Relaxed structures: CoNiGa2

The Ni and Co atoms of CoNiGa2 were arranged in different patterns on the sites that they share. All patterns used one cell of 12 atoms with 6 of these sites, and the atoms and the lattice relaxed.

CoNiGa2 (P4/mmm), P4/mmm order with 11% unlike pairs, spin-polarized, relaxed in r2SCAN:
{"group": "P4/mmm", "cell": {"a": 2.876, "c": 17.106}, "sites": [["Co", "1b", 0, 0, 0.5], ["Co", "2g", 0, 0, 0.3343], ["Ga", "2h", 0.5, 0.5, 0.084], ["Ga", "2h", 0.5, 0.5, 0.253], ["Ga", "2h", 0.5, 0.5, 0.4174], ["Ni", "1a", 0, 0, 0], ["Ni", "2g", 0, 0, 0.1684]]}

CoNiGa2 (P4/mmm), P4/mmm order with 11% unlike pairs, spin-polarized, relaxed in PBEsol:
{"group": "P4/mmm", "cell": {"a": 2.857, "c": 17.148}, "sites": [["Co", "1b", 0, 0, 0.5], ["Co", "2g", 0, 0, 0.3353], ["Ga", "2h", 0.5, 0.5, 0.0843], ["Ga", "2h", 0.5, 0.5, 0.2528], ["Ga", "2h", 0.5, 0.5, 0.4174], ["Ni", "1a", 0, 0, 0], ["Ni", "2g", 0, 0, 0.1696]]}

CoNiGa2 (P4/mmm), P4/mmm order with 33% unlike pairs, relaxed in r2SCAN:
{"group": "P4/mmm", "cell": {"a": 2.742, "c": 6.249}, "sites": [["Co", "1a", 0, 0, 0], ["Ga", "2h", 0.5, 0.5, 0.2455], ["Ni", "1b", 0, 0, 0.5]]}

CoNiGa2 (P4/mmm), P4/mmm order with 33% unlike pairs, relaxed in PBEsol:
{"group": "P4/mmm", "cell": {"a": 2.753, "c": 6.166}, "sites": [["Co", "1a", 0, 0, 0], ["Ga", "2h", 0.5, 0.5, 0.2456], ["Ni", "1b", 0, 0, 0.5]]}

CoNiGa2 (P4mm), relaxed in PBEsol:
{"group": "P4mm", "cell": {"a": 2.8, "c": 17.862}, "sites": [["Co", "1a", 0, 0, 0.3305], ["Co", "1a", 0, 0, 0.6655], ["Co", "1a", 0, 0, 0.829], ["Ga", "1b", 0.5, 0.5, 0.0796], ["Ga", "1b", 0.5, 0.5, 0.2485], ["Ga", "1b", 0.5, 0.5, 0.4136], ["Ga", "1b", 0.5, 0.5, 0.5828], ["Ga", "1b", 0.5, 0.5, 0.747], ["Ga", "1b", 0.5, 0.5, 0.911], ["Ni", "1a", 0, 0, 0.1647], ["Ni", "1a", 0, 0, 0.4983], ["Ni", "1a", 0, 0, 0.9946]]}
